Relaxed structures: EuCo4P3

In EuCo4P3, every P atom was replaced by As or Sb. Each began in the structure of EuCo4P3, and the atoms and the lattice relaxed within its symmetry.

EuCo4As3 (P4/mmm), held on the lattice of EuCo4P3, spin-polarized, relaxed in PBEsol:
{"group": "P4/mmm", "cell": {"a": 3.643, "c": 7.962}, "sites": [["As", "1b", 0, 0, 0.5], ["As", "2h", 0.5, 0.5, 0.1729], ["Co", "4i", 0, 0.5, 0.3334], ["Eu", "1a", 0, 0, 0]]}
